Relaxed structures: GaAl2

The outermost plane of Al on both faces of a (001) film of GaAl2 was replaced by Cd, In or Sn. The film has 12 atoms in its cell. They relaxed, at the in-plane lattice that an earlier step gave it.

A (001) film of GaAl2, about 9 Å thick ({111} on the underlying cubic axes), relaxed in PBE (VASP):
12
Lattice="2.9663 0 0 -1.4831 7.4506 0 0 0 20.132" pbc="T T F"
Ga 0 0.165 6.49
Al 1.483 2.683 6.641
Al 0 5.13 6.628
Al 0 1.851 8.92
Ga 1.483 4.355 8.95
Al 0 6.887 8.88
Al 1.483 1.097 11.212
Ga 1.483 6.043 11.182
Al 0 3.511 11.252
Al 0 0.264 13.491
Al 0 5.268 13.504
Ga 1.483 2.782 13.642

A (001) film of GaAl2, about 9 Å thick ({111} on the underlying cubic axes), with Cd for the outermost Al, relaxed in PBE (VASP):
12
Lattice="2.9663 0 0 -1.4831 7.4506 0 0 0 20.2357" pbc="T T F"
Cd 0 5.104 5.865
Cd 1.483 2.543 6.296
Ga 0 0.037 6.648
Ga 1.483 4.359 8.9
Al 0 6.812 8.949
Al 0 1.884 8.995
Al 1.483 1.063 11.241
Al 0 3.587 11.286
Ga 1.483 6.039 11.336
Ga 1.483 2.911 13.588
Cd 0 0.404 13.94
Cd 0 5.294 14.37

A (001) film of GaAl2, about 9 Å thick ({111} on the underlying cubic axes), with Sn for the outermost Al, relaxed in PBE (VASP):
12
Lattice="2.9663 0 0 -1.4831 7.4506 0 0 0 20.2357" pbc="T T F"
Sn 0 5.721 5.001
Sn 1.483 2.979 6.314
Ga 0 0.096 6.824
Ga 1.483 4.407 8.78
Al 0 1.844 8.972
Al 0 6.772 9.105
Al 0 3.626 11.13
Al 1.483 1.104 11.263
Ga 1.483 5.991 11.456
Ga 1.483 2.851 13.411
Sn 1.483 7.42 13.922
Sn 0 4.678 15.235
